Relaxed structures from a DFT study of interstitial As in Y3Al5O12 (Ia-3d)

They can include metastable forms and reference structures, such as a clean host or a free molecule. Learned potentials proposed many of the starting structures, and made any amorphous part.

A periodic cell (Al40AsO96Y24, atomic moments summing to 0.7 μB), relaxed in r2SCAN:
161
Lattice="0 0 -12.0104 0 12.0104 0 12.0104 0 0" pbc="T T T"
Y 2.983 1.421 -11.999
Al 8.96 1.5 -12
Al 2.998 4.476 -11.997
Y 8.993 4.479 -12
Al 0.003 5.924 -11.969
Al 8.925 7.459 -11.966
Y 8.932 10.48 -12
Al 3.112 10.543 -11.901
Al 11.771 0.059 -11.812
O 5.361 1.758 -11.616
O 6.591 4.19 -11.645
O 0.58 7.751 -11.62
O 11.269 10.178 -11.599
O 7.775 0.353 -11.411
O 4.202 5.629 -11.413
O 10.208 6.376 -11.413
O 9.607 2.601 -10.785
O 2.38 3.348 -10.785
O 8.386 8.622 -10.773
O 3.67 9.235 -10.802
O 2.987 11.691 -10.568
Y 0.015 3.024 -10.464
Al 5.962 3 -10.5
Y 5.987 8.979 -10.511
Al 12 9 -10.492
O 5.672 11.343 -10.273
O 0.354 5.381 -10.198
O 6.367 6.591 -10.229
O 11.689 0.571 -10.118
O 8.623 4.782 -9.626
O 2.609 7.217 -9.608
O 9.371 10.786 -9.594
O 7.196 2.398 -9.382
O 4.795 3.704 -9.377
O 1.222 9.634 -9.406
O 10.796 8.386 -9.35
O 3.457 1.439 -9.223
Al 4.386 11.961 -9.194
Al 8.985 2.992 -9.008
Al 1.485 6.022 -8.992
Y 4.495 6.02 -8.993
Al 7.486 5.987 -9.004
Y 10.487 6.006 -8.991
Al 3.004 9.003 -9.008
Al 9.002 9 -8.993
Y 7.455 11.997 -9.015
Y 1.601 0.086 -8.865
Al 2.997 3.104 -8.94
Al 10.495 11.978 -8.94
O 1.192 2.457 -8.592
O 10.765 3.624 -8.634
O 4.792 8.37 -8.615
O 7.22 9.589 -8.635
O 9.364 1.208 -8.397
O 2.614 4.832 -8.372
O 8.628 7.202 -8.402
O 3.412 10.733 -8.286
O 5.62 0.535 -7.855
O 6.372 5.396 -7.778
O 0.346 6.607 -7.782
O 11.643 11.381 -7.751
Y 5.96 2.978 -7.52
Al 11.972 3.033 -7.49
Y 0.019 9.01 -7.49
Al 6.011 8.99 -7.507
O 8.391 3.375 -7.229
O 2.361 8.604 -7.223
O 9.612 9.364 -7.214
O 3.64 2.773 -7.115
O 1.802 0.383 -6.555
O 10.216 5.626 -6.607
O 4.209 6.363 -6.594
O 7.798 11.631 -6.627
O 11.364 1.795 -6.397
O 0.593 4.225 -6.355
O 6.619 7.77 -6.378
O 5.428 10.196 -6.356
Y 3.082 10.486 -6.056
Al 6.005 12.004 -6.062
Al 3.055 1.529 -6.034
Y 8.986 1.503 -6.038
Al 8.994 4.495 -6.01
Al 6.008 5.992 -6.005
Al 12.004 6.009 -6.002
Al 2.981 7.489 -6.011
Y 9.005 7.49 -6.015
Al 8.992 10.495 -6.011
Al 11.982 12.009 -6.027
Y 3.013 4.521 -5.948
O 6.63 1.783 -5.662
O 5.427 4.224 -5.619
O 11.407 7.791 -5.623
O 0.596 10.234 -5.592
O 4.265 0.405 -5.449
O 7.796 5.627 -5.387
O 1.768 6.375 -5.379
O 10.2 11.633 -5.392
O 2.377 2.568 -4.755
O 9.605 3.367 -4.793
O 3.593 8.601 -4.797
O 8.387 9.356 -4.803
Al 6.03 2.992 -4.517
Y 11.981 3.022 -4.51
Al 0.001 8.999 -4.476
Y 5.999 8.983 -4.521
O 0.306 0.677 -4.299
O 11.636 5.376 -4.23
O 5.631 6.593 -4.216
O 6.404 11.403 -4.235
O 2.789 10.856 -3.802
O 8.655 1.202 -3.619
O 3.356 4.776 -3.606
O 9.389 7.189 -3.602
Al 1.745 0.241 -3.448
O 4.819 2.415 -3.381
O 7.234 3.583 -3.373
O 10.744 9.58 -3.377
O 1.181 8.372 -3.307
Y 10.469 0.009 -3.069
Al 3.035 3.016 -2.984
Al 8.996 2.989 -3.002
Al 10.477 5.924 -3.038
Y 1.496 5.981 -2.995
Al 4.503 5.985 -3.006
Y 7.492 5.979 -3.005
Al 3.04 8.977 -3.02
Al 8.951 8.995 -3.039
Y 4.591 11.998 -3
Al 7.522 12 -3.019
O 7.212 8.367 -2.663
O 4.818 9.574 -2.68
O 10.781 2.373 -2.628
O 1.2 3.581 -2.616
O 2.719 1.267 -2.44
O 9.355 4.751 -2.396
O 3.363 7.187 -2.408
O 8.645 10.784 -2.412
O 6.438 0.622 -1.789
O 5.629 5.366 -1.8
O 11.604 6.435 -1.783
As 0.838 10.91 -1.84
Y 5.995 2.983 -1.498
Al 11.987 2.98 -1.484
Al 6.001 8.971 -1.522
Y 11.652 8.616 -1.444
O 8.398 2.625 -1.212
O 3.623 3.363 -1.201
O 9.467 8.574 -1.219
O 2.577 9.403 -1.233
O 4.287 11.614 -0.745
O 10.175 0.354 -0.599
O 1.769 5.601 -0.591
O 7.763 6.321 -0.597
O 5.415 7.755 -0.396
O 6.624 10.186 -0.405
O 0.495 1.764 -0.31
O 11.384 4.186 -0.334
O 1.464 11.486 -0.249
Al 5.979 5.973 -0.003
Y 3.003 7.494 -0.022
Al 6.001 11.985 -0.024

A periodic cell (Al40AsO96Y24, charge +2, atomic moments summing to 0.8 μB), relaxed in r2SCAN:
161
Lattice="0 0 -12.0104 0 12.0104 0 12.0104 0 0" pbc="T T T"
Y 3.018 1.503 -12.007
Al 9.035 1.493 -11.997
O 0.711 7.703 -11.76
O 6.625 4.218 -11.659
O 5.387 1.794 -11.642
O 11.438 10.115 -11.454
O 7.788 0.387 -11.415
O 4.239 5.628 -11.424
O 10.268 6.412 -11.396
O 1.784 11.638 -11.414
O 9.625 2.654 -10.777
O 2.422 3.392 -10.806
O 8.371 8.593 -10.81
O 3.64 9.364 -10.821
Al 0.232 8.782 -10.552
Al 5.988 3.024 -10.527
Y 0.094 3.216 -10.515
Y 5.981 8.997 -10.531
O 11.541 0.182 -10.249
O 0.388 5.457 -10.241
O 6.362 6.619 -10.24
O 5.653 11.406 -10.239
O 8.627 4.838 -9.652
O 9.24 10.7 -9.684
O 3.391 1.212 -9.612
O 2.629 7.223 -9.636
Al 10.95 10.609 -9.579
O 7.195 2.444 -9.388
O 4.785 3.623 -9.382
O 10.89 8.664 -9.386
O 1.307 9.572 -9.433
Al 4.545 0.008 -9.018
Al 3.039 3.02 -9.007
Al 8.893 3.135 -9.035
Al 1.528 6.008 -9.002
Y 4.51 6 -9.014
Al 7.487 6.028 -9.028
Y 10.504 6.002 -8.992
Al 3.06 8.987 -9.024
Al 8.857 8.967 -8.992
Y 1.612 11.961 -8.984
Y 7.518 11.99 -9.036
As 10.969 1.232 -8.824
O 1.276 2.471 -8.644
O 10.812 3.783 -8.574
O 4.786 8.375 -8.645
O 7.156 9.598 -8.643
O 9.254 1.314 -8.442
O 2.643 4.8 -8.394
O 8.66 7.213 -8.438
O 3.414 10.791 -8.414
O 11.691 11.044 -7.959
O 5.66 0.611 -7.802
O 6.383 5.408 -7.804
O 0.367 6.606 -7.807
Y 5.991 3.003 -7.504
Al 0.069 3.098 -7.485
Al 5.972 8.993 -7.497
Y 0.134 8.897 -7.42
O 9.555 9.34 -7.257
O 3.615 2.632 -7.217
O 8.399 3.402 -7.221
O 2.438 8.633 -7.224
O 1.755 0.354 -6.647
O 10.234 5.657 -6.588
O 4.233 6.371 -6.612
O 7.798 11.651 -6.634
O 11.431 1.818 -6.382
O 6.62 7.794 -6.378
O 5.388 10.22 -6.376
O 0.65 4.254 -6.329
Al 9.013 10.507 -6.055
Al 2.985 1.497 -6.018
Y 3.026 4.507 -5.984
Al 9.018 4.518 -5.994
Al 0.007 6.003 -5.971
Al 6.015 6.005 -6.008
Al 3.035 7.502 -5.994
Y 9.006 7.514 -5.988
Y 3.032 10.503 -5.98
Al 0.016 11.978 -5.971
Al 6.003 12.008 -6.019
Y 8.96 1.514 -5.949
O 6.615 1.784 -5.637
O 5.407 4.218 -5.637
O 11.419 7.785 -5.602
O 0.626 10.211 -5.617
O 10.245 11.647 -5.479
O 4.203 0.368 -5.423
O 7.796 5.641 -5.395
O 1.798 6.395 -5.397
O 2.383 2.614 -4.791
O 9.619 3.373 -4.784
O 3.617 8.643 -4.784
O 8.423 9.4 -4.8
Y 0.006 3.002 -4.481
Al 6.001 2.999 -4.506
Al 0.005 9.009 -4.48
Y 6.016 9.013 -4.506
O 0.362 0.579 -4.212
O 11.651 5.383 -4.209
O 5.639 6.614 -4.225
O 6.366 11.412 -4.232
O 8.645 1.203 -3.624
O 3.369 4.778 -3.61
O 9.382 7.224 -3.614
O 2.636 10.792 -3.614
O 4.784 2.382 -3.382
O 7.226 3.588 -3.373
O 1.213 8.403 -3.35
O 10.798 9.63 -3.37
Y 4.502 0.004 -3.006
Al 7.494 0.001 -3.018
Al 3.002 2.985 -3.004
Al 9.011 3 -2.997
Y 1.509 5.995 -3.008
Al 4.51 5.996 -3.016
Y 7.505 5.999 -3.014
Al 10.507 6 -3.018
Al 3.011 9.009 -3.002
Al 9.008 9.007 -3.022
Al 1.503 11.991 -3.001
Y 10.493 11.999 -3.009
O 10.798 2.366 -2.622
O 1.216 3.575 -2.618
O 7.233 8.407 -2.642
O 4.792 9.618 -2.637
O 2.611 1.201 -2.376
O 9.383 4.783 -2.405
O 3.381 7.218 -2.411
O 8.625 10.795 -2.41
O 6.375 0.608 -1.794
O 5.642 5.392 -1.801
O 11.635 6.615 -1.81
O 0.362 11.374 -1.778
Y 6.011 2.997 -1.511
Al 12.007 2.977 -1.492
Al 6.008 9.004 -1.52
Y 12.004 8.989 -1.523
O 8.437 2.619 -1.212
O 3.628 3.347 -1.227
O 9.63 8.651 -1.221
O 2.397 9.384 -1.22
O 10.229 0.305 -0.585
O 1.81 5.594 -0.648
O 7.816 6.365 -0.623
O 4.221 11.649 -0.606
O 11.41 4.238 -0.401
O 5.418 7.783 -0.395
O 6.603 10.227 -0.385
O 0.545 1.788 -0.281
Al 0.02 5.987 -0.069
Y 3.068 7.482 -0.065
Y 8.885 10.487 -0.066
Al 0.026 12 -0.071
Al 5.999 0.018 -0.007
Al 3.039 4.496 -0.031
Y 9.015 4.508 -0.037
Al 6.024 5.998 -0.018
Al 9.023 7.5 -0.016
Al 3.017 10.507 -0.011

A periodic cell (Al40AsO96Y24, charge +4, atomic moments summing to 0.9 μB), relaxed in r2SCAN:
161
Lattice="0 0 -12.0104 0 12.0104 0 12.0104 0 0" pbc="T T T"
Al 6.057 0.01 -12.004
Al 11.875 0.003 -11.989
Al 8.979 1.514 -11.99
Al 2.98 4.522 -11.991
Y 9.013 4.505 -12.003
Al 12.005 5.986 -12.005
Y 2.996 7.475 -11.992
Al 8.986 7.487 -12.003
Y 8.979 10.493 -11.998
Y 3.078 1.57 -11.866
Al 3.274 10.488 -11.853
O 1.882 11.61 -11.777
O 0.638 7.799 -11.665
O 5.404 1.784 -11.634
O 6.603 4.217 -11.638
O 11.372 10.203 -11.612
O 7.781 0.367 -11.383
O 4.198 5.646 -11.404
O 10.228 6.377 -11.414
O 9.631 2.628 -10.788
O 2.393 3.395 -10.769
O 8.403 8.626 -10.789
O 3.683 9.295 -10.735
Al 6.021 3.007 -10.497
Y 11.996 3.015 -10.504
Y 6.063 8.946 -10.492
Al 0.019 8.998 -10.506
O 5.587 11.395 -10.258
O 11.696 0.553 -10.224
O 0.373 5.398 -10.228
O 6.374 6.601 -10.224
O 3.344 1.187 -9.621
O 8.642 4.784 -9.609
O 2.626 7.212 -9.62
O 9.369 10.79 -9.625
O 7.229 2.389 -9.372
O 4.783 3.595 -9.383
O 10.821 8.393 -9.368
O 1.253 9.648 -9.41
Y 1.483 0.001 -8.957
Y 7.512 0 -9.009
Al 2.995 3.045 -9.001
Al 9.02 3.001 -9.005
Al 1.493 6.004 -9.007
Y 4.512 6.009 -9.01
Al 7.51 5.998 -9.001
Y 10.504 6.002 -9.005
Al 3.013 8.958 -8.995
Al 9.023 9.001 -9.003
Al 4.516 12.004 -9.01
Al 10.497 12 -9.033
O 1.233 2.384 -8.619
O 10.811 3.612 -8.627
O 4.799 8.384 -8.611
O 7.233 9.618 -8.637
O 9.389 1.208 -8.409
O 2.632 4.802 -8.384
O 8.64 7.219 -8.397
O 3.373 10.791 -8.406
O 5.612 0.604 -7.783
O 6.365 5.395 -7.786
O 0.375 6.609 -7.783
O 11.636 11.401 -7.813
Al 0.016 3.012 -7.498
Y 6.047 3.035 -7.509
Al 6.032 8.994 -7.509
Y 12.003 8.983 -7.509
O 3.634 2.691 -7.234
O 8.4 3.368 -7.218
O 2.393 8.619 -7.235
O 9.636 9.375 -7.22
O 1.815 0.379 -6.612
O 10.231 5.633 -6.589
O 4.199 6.376 -6.597
O 7.804 11.644 -6.618
O 11.406 1.797 -6.364
O 6.614 7.782 -6.37
O 5.415 10.219 -6.38
O 0.647 4.213 -6.345
Al 3.134 1.471 -6.159
Y 3.076 10.456 -6.149
Al 11.913 11.989 -6.1
Y 8.992 1.509 -6.008
Al 8.984 4.517 -6.012
Y 3.013 4.559 -6.035
Al 0.001 6.033 -6.009
Al 6.004 6.005 -5.998
Al 2.986 7.506 -5.998
Y 9.01 7.505 -6.005
Al 9.011 10.501 -6.013
Al 6.058 11.996 -6.024
O 6.581 1.781 -5.624
O 5.362 4.216 -5.614
O 11.446 7.818 -5.625
O 0.644 10.281 -5.617
O 4.245 0.333 -5.395
O 7.772 5.634 -5.393
O 1.785 6.385 -5.37
O 10.228 11.638 -5.402
O 9.581 3.389 -4.782
O 3.555 8.69 -4.799
O 8.384 9.38 -4.802
O 2.387 2.382 -4.719
Al 5.97 2.994 -4.492
Y 11.828 3.149 -4.508
Al 0.024 9.044 -4.492
Y 6.044 8.983 -4.521
O 0.294 0.681 -4.242
O 11.621 5.419 -4.212
O 5.608 6.631 -4.217
O 6.423 11.401 -4.214
As 1.975 0.592 -4.035
O 8.669 1.216 -3.618
O 3.353 4.804 -3.628
O 9.355 7.218 -3.615
O 7.189 3.58 -3.363
O 10.77 9.6 -3.395
O 2.524 10.874 -3.396
O 4.718 2.377 -3.339
O 1.223 8.45 -3.304
Al 7.572 -0.001 -3.008
Al 8.982 2.993 -2.982
Y 1.458 6.03 -2.999
Al 4.503 6.013 -2.999
Y 7.493 5.998 -3.005
Al 10.469 6.004 -2.999
Al 3.04 8.91 -3.025
Al 8.985 8.999 -3.027
Y 4.699 11.98 -2.992
Y 10.505 11.978 -2.973
Al 3.043 3.16 -2.928
O 1.228 3.556 -2.674
O 4.777 9.617 -2.662
O 10.785 2.39 -2.626
O 7.209 8.403 -2.645
O 2.442 1.04 -2.373
O 9.355 4.777 -2.4
O 3.358 7.22 -2.378
O 8.659 10.784 -2.389
O 6.432 0.61 -1.796
O 5.606 5.373 -1.788
O 11.614 6.596 -1.789
O 0.212 11.296 -1.73
Al 1.911 11.286 -1.686
Al 0.007 2.97 -1.5
Y 6.042 3.023 -1.478
Y 11.819 8.909 -1.482
Al 6.003 8.993 -1.508
O 8.378 2.634 -1.202
O 3.561 3.343 -1.184
O 9.575 8.619 -1.222
O 2.491 9.59 -1.225
O 4.251 11.679 -0.683
O 10.173 0.375 -0.588
O 1.783 5.634 -0.632
O 7.775 6.364 -0.611
O 0.601 1.752 -0.36
O 11.426 4.203 -0.378
O 5.377 7.785 -0.385
O 6.584 10.218 -0.373
Al 6.001 5.999 -0.003

A periodic cell (Al20AsO48Y12, charge -1), relaxed in r2SCAN:
81
Lattice="6.0052 6.0052 -6.0052 6.0052 6.0052 6.0052 6.0052 -6.0052 -6.0052" pbc="T T T"
O 11.736 0.659 -10.172
Al 9.096 -2.63 -8.971
Al 10.589 0.128 -8.956
Al 9.059 2.938 -8.935
Al 15.022 3.02 -8.881
O 13.258 2.418 -8.57
O 9.423 1.257 -8.297
Al 12.042 3.035 -7.452
O 8.429 3.382 -7.161
O 7.801 -0.302 -6.515
O 12.628 4.279 -6.37
O 6.681 -4.185 -6.321
O 11.421 1.845 -6.323
Al 6.053 0.011 -5.977
Al 11.981 0.035 -5.986
Al 9.036 4.541 -5.985
Y 15.05 4.57 -6.03
Al 6.068 6.008 -5.981
Al 8.991 -1.443 -5.918
Y 9.013 1.551 -5.922
O 6.636 1.833 -5.548
O 10.186 -0.31 -5.362
O 13.82 6.427 -5.42
O 7.848 5.682 -5.349
O 8.416 -2.602 -4.708
O 14.352 2.986 -4.743
O 9.623 3.426 -4.734
Y 6.042 -2.988 -4.46
Al 6.041 3.07 -4.444
Y 12.058 3.074 -4.444
O 12.205 0.518 -4.252
O 6.394 -0.6 -4.157
O 11.632 5.481 -4.218
O 15.46 5 -3.612
O 8.636 1.268 -3.535
O 9.414 7.238 -3.478
O 4.773 2.553 -3.335
O 7.25 3.661 -3.3
O 13.217 8.392 -3.315
Y 4.479 -0.066 -2.989
Al 7.5 0.045 -2.956
Y 10.496 0.054 -2.952
Al 9.04 3.053 -2.953
Y 13.534 6.127 -3.022
Y 7.557 6.047 -2.895
Al 10.562 6.012 -2.921
O 4.828 -2.405 -2.591
O 10.83 2.46 -2.598
O 13.161 4.003 -2.565
O 8.641 -1.174 -2.345
O 9.415 4.819 -2.333
O 6.365 0.684 -1.772
O 11.711 6.638 -1.76
O 5.675 5.466 -1.74
Y 6.021 3.043 -1.457
Al 12.086 3.06 -1.495
Y 11.967 8.98 -1.426
O 8.442 2.679 -1.168
O 3.709 3.537 -1.129
O 9.598 8.638 -1.062
O 4.276 -0.361 -0.561
O 10.3 0.429 -0.584
O 7.806 6.411 -0.495
O 11.451 4.201 -0.306
Al 6.037 0.017 0.003
Al 9.062 1.534 0.016
Y 9.08 4.531 0.05
Y 3.196 1.539 0.272
Al 8.98 7.523 0.349
O 5.443 1.809 0.405
O 6.611 4.232 0.446
O 11.452 10.279 0.431
O 10.347 6.354 0.502
O 9.698 2.566 1.264
Al 6.013 3.004 1.561
O 8.72 6.814 2.092
O 8.658 4.524 2.397
O 4.758 3.56 2.66
Al 7.359 5.631 2.741
As 8.091 7.426 3.797
O 6.272 5.19 4.163

A periodic cell (Al20AsO48Y12, charge -1), relaxed in r2SCAN:
81
Lattice="6.0052 6.0052 -6.0052 6.0052 6.0052 6.0052 6.0052 -6.0052 -6.0052" pbc="T T T"
O 11.627 0.663 -10.26
Al 10.462 0.01 -9.131
Al 9 -2.997 -8.999
Al 9.03 3.006 -8.922
O 13.245 2.467 -8.689
O 9.395 1.204 -8.415
Al 12.077 3.084 -7.534
O 8.349 3.272 -7.105
O 7.702 -0.345 -6.642
O 6.614 -4.221 -6.396
Al 11.636 0.217 -6.432
O 11.346 1.932 -6.419
O 12.674 4.252 -6.367
Al 8.918 -1.484 -6.07
Al 9.019 4.495 -6.019
Y 15.01 4.522 -6.006
Al 12.021 6.004 -5.989
Al 17.98 6.022 -5.978
Y 8.841 1.526 -5.914
O 10.089 -0.281 -5.573
O 6.526 1.778 -5.619
O 7.812 5.654 -5.436
O 13.783 6.426 -5.383
O 8.387 -2.601 -4.822
O 14.412 2.624 -4.8
O 9.608 3.381 -4.784
Y 5.993 -2.976 -4.529
Al 5.964 3.007 -4.497
Y 11.984 3.083 -4.459
O 6.394 -0.599 -4.228
O 11.654 5.422 -4.2
O 15.337 4.798 -3.656
O 8.652 1.197 -3.643
O 9.368 7.231 -3.639
O 12.477 1.184 -3.472
O 4.774 2.4 -3.374
O 7.215 3.582 -3.401
O 13.224 8.381 -3.292
Y 7.522 6 -3.1
Al 9.006 -2.993 -3.005
Y 4.529 0 -2.996
Al 7.537 -0.011 -3.01
Y 10.597 -0.004 -3.017
Al 9.005 2.999 -3.028
Al 10.49 6.025 -3.018
Y 13.493 6.025 -2.971
O 4.852 -2.433 -2.657
O 10.711 2.533 -2.597
O 13.245 3.674 -2.604
O 9.363 4.791 -2.479
O 8.673 -1.202 -2.402
O 2.778 1.282 -2.229
O 5.59 5.362 -1.943
O 6.402 0.593 -1.789
O 11.581 6.621 -1.782
Y 6.035 2.895 -1.538
Al 12.017 2.981 -1.533
Y 11.97 9.028 -1.478
O 8.424 2.572 -1.307
O 3.639 3.433 -1.222
O 9.633 8.688 -1.198
O 7.933 6.481 -1.015
O 4.268 -0.412 -0.563
O 10.206 0.403 -0.566
O 11.409 4.216 -0.391
Y 9.052 4.528 -0.202
Y 3.061 1.529 0.03
Al 8.987 1.551 0.006
Al 11.957 6.002 -0.007
Al 8.984 7.497 -0.034
O 6.888 3.795 0.257
O 5.356 1.747 0.381
O 11.365 10.249 0.444
O 10.19 6.347 0.612
O 9.558 2.733 1.215
As 6.838 5.509 1.306
Al 6.027 2.923 1.536
O 4.755 3.527 2.613
O 8.786 4.8 3.025
Al 7.589 6.053 3.389
O 6.322 5.319 4.376

A periodic cell (Al20AsO48Y12, charge -1), relaxed in r2SCAN:
81
Lattice="6.0052 6.0052 -6.0052 6.0052 6.0052 6.0052 6.0052 -6.0052 -6.0052" pbc="T T T"
O 11.721 0.575 -10.225
Al 10.57 -0.009 -9.011
Al 9.106 3.001 -9.001
O 13.265 2.391 -8.765
O 9.445 1.212 -8.428
Al 12.094 3.022 -7.555
O 8.706 3.382 -7.197
O 7.867 -0.372 -6.554
O 6.651 -4.206 -6.38
O 11.476 1.812 -6.436
O 12.659 4.256 -6.445
Al 9.088 -1.5 -6.002
Al 6.062 -0.067 -5.961
Y 9.065 1.538 -6.013
Al 9.138 4.627 -5.853
Y 15.006 4.587 -5.943
O 7.564 5.332 -5.891
O 6.706 1.84 -5.684
O 10.268 -0.319 -5.425
O 13.795 6.434 -5.388
O 8.499 -2.67 -4.792
O 14.495 2.627 -4.785
O 9.716 3.394 -4.74
Y 6.008 -3.062 -4.522
Al 6.005 3.029 -4.54
Y 12.102 3.004 -4.548
O 9.232 6.167 -4.381
O 12.41 0.684 -4.288
O 11.787 5.303 -4.305
O 6.433 -0.569 -4.207
O 8.637 1.332 -3.663
O 15.414 4.807 -3.592
O 4.836 2.416 -3.373
O 7.222 3.658 -3.399
O 13.272 8.453 -3.31
Al 10.478 5.705 -3.209
Y 10.498 0.119 -3.065
Al 8.922 -2.635 -3.005
Y 4.531 -0.019 -2.998
Al 7.483 0.184 -3.035
Al 3.057 3.012 -3.024
Al 9.01 3.022 -2.993
Y 13.563 6.026 -3.018
Y 7.598 6.029 -2.883
O 4.877 -2.389 -2.697
O 10.839 2.431 -2.634
O 13.287 3.587 -2.627
O 8.609 -0.974 -2.442
O 2.677 1.241 -2.433
O 9.369 4.677 -2.277
O 6.38 0.708 -1.787
O 5.669 5.394 -1.775
O 11.752 5.968 -1.825
As 10.618 7.596 -1.839
Y 6.024 3.022 -1.471
Al 12.043 3.037 -1.504
Y 12.505 9.502 -1.414
O 9.081 8.934 -1.254
O 8.379 2.621 -1.211
O 3.657 3.377 -1.222
O 4.294 -0.343 -0.705
O 10.221 0.442 -0.581
O 7.806 6.361 -0.567
O 11.424 4.129 -0.26
Y 2.96 1.456 -0.127
Al 6.023 0.032 -0.024
Al 11.951 0.064 -0.031
Al 8.995 1.541 0.01
Y 9.028 4.51 0.03
Al 6.039 6.016 -0.003
Al 9.095 7.51 -0.05
O 11.273 10.219 0.348
O 5.391 1.803 0.434
O 6.61 4.213 0.419
O 10.238 6.294 0.747
O 9.622 2.637 1.232
Al 5.96 3.016 1.599
O 8.612 4.791 2.466
O 4.756 3.852 2.621
Al 7.526 6.102 2.925
O 6.287 5.634 4.079

A periodic cell (Al40AsO96Y24, charge +1), relaxed in r2SCAN:
161
Lattice="0 0 -12.0104 0 12.0104 0 12.0104 0 0" pbc="T T T"
Al 0.011 0.059 -11.968
Y 3.014 1.489 -11.999
Al 8.993 1.513 -12.002
Al 2.973 4.47 -11.995
Y 8.978 4.475 -11.959
Al 5.844 5.877 -11.99
Al 3.042 10.52 -11.977
Y 9.044 10.568 -11.999
Al 5.994 12.009 -12.006
Al 0.116 5.728 -11.901
O 0.212 7.841 -11.771
O 5.371 1.747 -11.629
O 6.513 4.142 -11.61
O 11.455 10.345 -11.593
O 7.791 0.373 -11.403
O 4.151 5.602 -11.36
O 1.809 11.636 -11.385
O 10.393 6.121 -11.309
O 9.595 2.627 -10.774
O 2.389 3.347 -10.779
O 3.619 9.368 -10.781
O 8.357 8.707 -10.674
Al 5.964 2.938 -10.475
Y 12.008 2.937 -10.471
Y 5.994 9.034 -10.495
Al 11.969 9.084 -10.502
O 11.65 0.644 -10.191
O 0.48 5.317 -10.169
O 6.356 6.598 -10.239
O 5.629 11.401 -10.204
O 3.374 1.209 -9.589
O 8.617 4.783 -9.606
O 2.611 7.224 -9.644
O 9.386 10.808 -9.603
O 7.207 2.374 -9.357
O 4.777 3.593 -9.35
O 10.783 8.412 -9.387
O 1.224 9.588 -9.398
Y 1.515 0.001 -8.989
Al 10.51 0.015 -8.989
Al 3.005 2.996 -8.985
Al 8.992 2.999 -8.993
Al 1.536 6 -8.959
Y 4.51 6.007 -8.979
Al 7.5 6.011 -9.012
Y 10.513 5.979 -8.994
Al 3.006 8.997 -9.003
Al 9.013 9.017 -8.954
Al 4.503 12.004 -8.986
Y 7.501 12.005 -8.99
O 1.223 2.401 -8.612
O 10.789 3.612 -8.63
O 4.789 8.392 -8.628
O 7.214 9.626 -8.597
O 9.374 1.22 -8.386
O 2.664 4.794 -8.361
O 8.645 7.21 -8.385
O 3.369 10.781 -8.396
O 5.629 0.6 -7.773
O 6.374 5.41 -7.787
O 0.367 6.61 -7.793
O 11.651 11.398 -7.8
Al 0 3.015 -7.498
Y 5.997 2.998 -7.491
Y 0.012 8.998 -7.52
Al 5.998 9.005 -7.489
O 3.614 2.63 -7.201
O 8.392 3.381 -7.215
O 2.402 8.618 -7.226
O 9.634 9.382 -7.215
O 1.798 0.371 -6.617
O 10.225 5.637 -6.591
O 4.219 6.376 -6.605
O 7.795 11.647 -6.604
O 11.409 1.796 -6.379
O 0.604 4.23 -6.37
O 6.615 7.79 -6.361
O 5.394 10.222 -6.364
Al 0.01 0.004 -6.025
Al 3.006 1.498 -5.995
Y 9 1.513 -6.011
Y 3.001 4.499 -5.996
Al 9.004 4.506 -6.003
Al 0.006 6.008 -6.009
Al 5.998 6.008 -6.006
Al 3.009 7.505 -5.997
Y 9.008 7.512 -6.015
Y 3.014 10.508 -6.019
Al 9.028 10.529 -6.02
Al 6.003 12.009 -5.997
O 0.65 10.218 -5.678
O 6.604 1.784 -5.626
O 5.398 4.223 -5.623
O 11.416 7.785 -5.65
O 4.211 0.361 -5.379
O 7.792 5.639 -5.386
O 1.786 6.383 -5.39
O 10.233 11.672 -5.425
O 2.386 2.628 -4.788
O 9.613 3.383 -4.784
O 3.619 8.641 -4.79
O 8.438 9.395 -4.808
Al 0.051 9 -4.557
Y 0.004 3.004 -4.516
Al 5.993 2.995 -4.499
Y 6.027 9.019 -4.498
O 0.376 0.617 -4.247
O 11.653 5.404 -4.207
O 5.611 6.602 -4.218
O 6.375 11.4 -4.214
O 8.633 1.222 -3.611
O 3.318 4.797 -3.619
O 9.4 7.243 -3.591
O 2.623 10.779 -3.571
O 10.88 9.73 -3.501
O 4.776 2.407 -3.369
O 7.21 3.598 -3.371
O 1.23 8.386 -3.377
Y 7.455 5.949 -3.058
Al 10.457 5.949 -3.059
Al 9.111 9.08 -3.085
Al 7.502 0.006 -3.006
Y 10.501 0.041 -3.035
Al 1.529 0.057 -3.048
Al 2.997 3.004 -3.003
Al 8.994 2.997 -3
Y 1.483 6.006 -3.004
Al 4.466 5.992 -3.021
Al 3.066 8.989 -3.014
Y 4.517 11.998 -2.987
O 7.274 8.374 -2.689
O 10.796 2.383 -2.645
O 1.207 3.604 -2.628
O 4.836 9.569 -2.618
O 2.654 1.23 -2.407
O 9.339 4.776 -2.402
O 3.343 7.208 -2.404
O 8.643 10.804 -2.419
O 6.377 0.619 -1.791
O 5.54 5.33 -1.809
O 0.397 11.536 -1.794
O 11.451 6.537 -1.706
Y 0.222 9.369 -1.616
Al 0.024 2.926 -1.513
Y 5.992 2.975 -1.492
Al 6.078 8.961 -1.464
O 10.056 8.971 -1.335
O 8.397 2.639 -1.208
O 3.579 3.366 -1.208
O 2.454 9.38 -1.191
O 10.23 0.408 -0.595
O 1.784 5.655 -0.597
O 7.55 6.091 -0.596
O 4.214 11.646 -0.619
Al 10.456 7.45 -0.466
O 11.46 4.102 -0.358
O 5.284 7.742 -0.391
O 6.553 10.272 -0.364
O 0.647 1.766 -0.349
As 8.149 7.765 -0.302
Y 3.072 7.514 -0.012
